Relaxed structures: Hg3Zn5S8

In Hg3Zn5S8, one Zn atom in 10 (site 4 of 5) was replaced by Al or In. All runs used one cell of 32 atoms, in which the atoms and the lattice relaxed.

Hg3Zn5S8 (Pm), relaxed in r2SCAN:
{"group": "Pm", "cell": {"a": 6.894, "b": 3.916, "c": 12.92, "beta": 90.14}, "sites": [["Hg", "1a", 0.8398, 0, 0.245], ["Hg", "1a", 0.8523, 0, 0.7572], ["Hg", "1b", 0.6524, 0.5, 0.5005], ["S", "1a", 0.1864, 0, 0.1806], ["S", "1a", 0.1912, 0, 0.683], ["S", "1a", 0.8343, 0, 0.9544], ["S", "1a", 0.8562, 0, 0.4408], ["S", "1b", 0.3113, 0.5, 0.4292], ["S", "1b", 0.3286, 0.5, 0.9356], ["S", "1b", 0.6393, 0.5, 0.1796], ["S", "1b", 0.6482, 0.5, 0.6959], ["Zn", "1a", 0.1702, 0, 0.9991], ["Zn", "1a", 0.1729, 0, 0.4996], ["Zn", "1b", 0.3279, 0.5, 0.2468], ["Zn", "1b", 0.3323, 0.5, 0.7534], ["Zn", "1b", 0.6567, 0.5, 0.9991]]}

Hg3Zn5S8 (Pm), relaxed in PBEsol:
{"group": "Pm", "cell": {"a": 6.832, "b": 3.893, "c": 12.832, "beta": 90.12}, "sites": [["Hg", "1a", 0.8403, 0, 0.2444], ["Hg", "1a", 0.8499, 0, 0.7575], ["Hg", "1b", 0.6533, 0.5, 0.5002], ["S", "1a", 0.1872, 0, 0.1808], ["S", "1a", 0.1898, 0, 0.6834], ["S", "1a", 0.8348, 0, 0.9543], ["S", "1a", 0.8553, 0, 0.4401], ["S", "1b", 0.3111, 0.5, 0.4297], ["S", "1b", 0.3291, 0.5, 0.9357], ["S", "1b", 0.6406, 0.5, 0.1797], ["S", "1b", 0.6483, 0.5, 0.6953], ["Zn", "1a", 0.1712, 0, 0.9991], ["Zn", "1a", 0.1728, 0, 0.5001], ["Zn", "1b", 0.3281, 0.5, 0.2474], ["Zn", "1b", 0.3311, 0.5, 0.7534], ["Zn", "1b", 0.6572, 0.5, 0.9989]]}

Hg3Zn5S8 (Pm), relaxed in r2SCAN+D3(BJ):
{"group": "Pm", "cell": {"a": 6.859, "b": 3.892, "c": 12.858, "beta": 90.16}, "sites": [["Hg", "1a", 0.8399, 0, 0.2453], ["Hg", "1a", 0.8541, 0, 0.7574], ["Hg", "1b", 0.6513, 0.5, 0.5008], ["S", "1a", 0.1861, 0, 0.1804], ["S", "1a", 0.1922, 0, 0.6827], ["S", "1a", 0.8342, 0, 0.9545], ["S", "1a", 0.8561, 0, 0.441], ["S", "1b", 0.3108, 0.5, 0.4289], ["S", "1b", 0.3284, 0.5, 0.9356], ["S", "1b", 0.6389, 0.5, 0.1794], ["S", "1b", 0.6487, 0.5, 0.6962], ["Zn", "1a", 0.17, 0, 0.999], ["Zn", "1a", 0.173, 0, 0.4996], ["Zn", "1b", 0.3276, 0.5, 0.2467], ["Zn", "1b", 0.3325, 0.5, 0.7536], ["Zn", "1b", 0.6562, 0.5, 0.9988]]}

Al substituting for Zn (site 4 of 5) in Hg3Zn5S8 (Pm), 1 in 10, relaxed in r2SCAN:
32
Lattice="0 -7.8356 0 6.9355 -3.9178 0.0196 0.0369 3.9178 12.9892" pbc="T T T"
Zn 2.402 -5.874 0.011
Zn 2.402 -1.962 0.011
S 5.647 -7.836 2.335
S 2.54 -5.87 2.352
S 5.632 -3.918 2.366
S 2.54 -1.965 2.352
Hg 1.11 -3.918 3.123
Hg 1.116 0 3.091
Zn 4.688 -5.892 3.205
Zn 4.688 -1.943 3.205
S 4.795 -5.922 5.604
S 4.795 -1.914 5.604
S 0.976 0 5.646
S 0.954 -3.918 5.722
Al 5.76 -7.836 6.459
Zn 5.787 -3.918 6.535
Hg 2.349 -5.937 6.583
Hg 2.349 -1.898 6.583
S 5.628 -7.836 8.772
S 5.667 -3.918 8.88
S 2.472 -5.873 9.08
S 2.472 -1.962 9.08
Zn 4.659 -5.854 9.775
Zn 4.659 -1.981 9.775
Hg 1.062 -3.918 9.908
Hg 1.076 0 9.904
S 4.703 -5.884 12.14
S 4.703 -1.952 12.14
S 1.189 -3.918 12.467
S 1.195 0 12.456
Zn 5.794 -3.918 12.966
Zn 5.789 0 12.998

Al substituting for Zn (site 4 of 5) in Hg3Zn5S8 (Pm), 1 in 10, relaxed in PBEsol:
32
Lattice="0 -7.8006 0 6.8657 -3.9003 0.0154 0.0289 3.9003 12.8981" pbc="T T T"
S 5.579 -7.801 2.321
S 2.496 -5.844 2.333
S 5.57 -3.9 2.347
S 2.496 -1.956 2.333
Hg 1.091 -3.9 3.098
Hg 1.102 0 3.07
Zn 4.634 -5.863 3.185
Zn 4.634 -1.937 3.185
S 4.741 -5.882 5.566
S 4.741 -1.919 5.566
S 0.973 0 5.603
S 0.97 -3.9 5.672
Al 5.704 -7.801 6.421
Hg 2.329 -5.91 6.521
Zn 5.727 -3.9 6.497
Hg 2.329 -1.891 6.521
S 5.584 -7.801 8.738
S 5.61 -3.9 8.827
S 2.438 -5.853 9.003
S 2.438 -1.947 9.003
Zn 4.613 -5.83 9.709
Zn 4.613 -1.97 9.709
Hg 1.075 -3.9 9.828
Hg 1.07 0 9.837
S 4.642 -5.857 12.057
S 4.642 -1.944 12.057
S 1.163 -3.9 12.363
S 1.168 0 12.364
Zn 5.718 -3.9 12.874
Zn 2.399 -1.949 12.9
Zn 5.715 0 12.901
Zn 2.399 1.949 12.9

Al substituting for Zn (site 4 of 5) in Hg3Zn5S8 (Pm), 1 in 10, relaxed in r2SCAN+D3(BJ):
32
Lattice="0 -7.7853 0 6.8993 -3.8926 0.0221 0.0415 3.8926 12.9294" pbc="T T T"
Zn 2.396 -5.836 0.008
Zn 2.396 -1.95 0.008
S 5.619 -7.785 2.324
S 2.531 -5.83 2.34
S 2.531 -1.955 2.34
S 5.604 -3.893 2.354
Hg 1.102 -3.893 3.115
Hg 1.112 0 3.072
Zn 4.666 -5.854 3.195
Zn 4.666 -1.931 3.195
S 4.772 -5.88 5.576
S 4.772 -1.906 5.576
S 0.974 0 5.615
S 0.957 -3.893 5.697
Al 5.731 -7.785 6.429
Zn 5.758 -3.893 6.505
Hg 2.346 -5.901 6.558
Hg 2.346 -1.884 6.558
S 5.592 -7.785 8.731
S 5.638 -3.893 8.837
S 2.458 -5.832 9.044
S 2.458 -1.953 9.044
Zn 4.637 -5.817 9.733
Zn 4.637 -1.969 9.733
Hg 1.036 -3.893 9.869
Hg 1.066 0 9.862
S 4.686 -5.846 12.084
S 4.686 -1.939 12.084
S 1.19 -3.893 12.417
S 1.195 0 12.403
Zn 5.771 -3.893 12.907
Zn 5.766 0 12.939

In substituting for Zn (site 4 of 5) in Hg3Zn5S8 (Pm), 1 in 10, relaxed in r2SCAN:
32
Lattice="0 -7.8985 0 6.9394 -3.9493 0.0203 0.0381 3.9493 13.097" pbc="T T T"
Zn 5.757 -7.899 0.019
S 2.508 -5.944 2.336
S 5.656 -3.949 2.333
S 2.508 -1.954 2.336
S 5.638 -7.899 2.381
Hg 1.132 -3.949 3.084
Zn 4.664 -5.901 3.168
Zn 4.664 -1.998 3.168
Hg 1.11 0 3.206
S 4.716 -5.817 5.557
S 4.716 -2.082 5.557
S 1.121 -3.949 5.679
S 0.988 0 5.752
In 5.737 -7.899 6.546
Zn 5.761 -3.949 6.576
Hg 2.36 -5.962 6.65
Hg 2.36 -1.936 6.65
S 5.648 -3.949 8.955
S 5.689 -7.899 9.089
S 2.495 -5.954 9.154
S 2.495 -1.944 9.154
Zn 4.673 -5.894 9.919
Zn 4.673 -2.005 9.919
Hg 1.178 -3.949 9.985
Hg 1.043 0 9.986
S 4.699 -5.914 12.277
S 4.699 -1.984 12.277
S 1.194 -3.949 12.541
S 1.19 0 12.541
Zn 2.422 -1.981 13.099
Zn 5.798 0 13.077
Zn 2.422 1.981 13.099

In substituting for Zn (site 4 of 5) in Hg3Zn5S8 (Pm), 1 in 10, relaxed in PBEsol:
32
Lattice="0 -7.8573 0 6.8721 -3.9287 0.0169 0.0317 3.9287 12.9975" pbc="T T T"
Zn 5.695 -7.857 0.02
S 2.467 -5.913 2.319
S 5.599 -3.929 2.311
S 2.467 -1.944 2.319
S 5.58 -7.857 2.368
Zn 4.615 -5.868 3.147
Hg 1.119 -3.929 3.069
Zn 4.615 -1.99 3.147
Hg 1.094 0 3.178
S 4.666 -5.769 5.514
S 4.666 -2.088 5.514
S 1.123 -3.929 5.631
S 0.99 0 5.705
In 5.672 -7.857 6.504
Zn 5.711 -3.929 6.538
Hg 2.342 -5.928 6.582
Hg 2.342 -1.929 6.582
S 5.599 -3.929 8.897
S 5.632 -7.857 9.047
S 2.462 -5.92 9.07
S 2.462 -1.937 9.07
Zn 4.627 -5.861 9.846
Zn 4.627 -1.996 9.846
Hg 1.167 -3.929 9.899
Hg 1.05 0 9.906
S 4.642 -5.882 12.188
S 4.642 -1.976 12.188
S 1.176 -3.929 12.432
S 1.169 0 12.437
Zn 2.386 -1.97 12.993
Zn 5.732 0 12.968
Zn 2.386 1.97 12.993

In substituting for Zn (site 4 of 5) in Hg3Zn5S8 (Pm), 1 in 10, relaxed in r2SCAN+D3(BJ):
32
Lattice="0 -7.8492 0 6.9007 -3.9246 0.024 0.045 3.9246 13.0413" pbc="T T T"
Zn 5.727 -7.849 0.024
S 2.497 -5.908 2.324
S 5.628 -3.925 2.32
S 2.497 -1.941 2.324
S 5.609 -7.849 2.373
Hg 1.127 -3.925 3.075
Zn 4.641 -5.863 3.157
Zn 4.641 -1.987 3.157
Hg 1.103 0 3.195
S 4.69 -5.776 5.529
S 4.69 -2.074 5.529
S 1.119 -3.925 5.653
S 0.987 0 5.727
In 5.702 -7.849 6.521
Hg 2.354 -5.924 6.63
Zn 5.731 -3.925 6.55
Hg 2.354 -1.925 6.63
S 5.614 -3.925 8.914
S 5.663 -7.849 9.055
S 2.485 -5.921 9.121
S 2.485 -1.928 9.121
Zn 4.654 -5.859 9.881
Hg 1.172 -3.925 9.946
Zn 4.654 -1.991 9.881
Hg 1.025 0 9.951
S 4.683 -5.876 12.226
S 4.683 -1.973 12.226
S 1.198 -3.925 12.49
S 1.193 0 12.491
Zn 2.42 -1.968 13.041
Zn 5.775 0 13.021
Zn 2.42 1.968 13.041
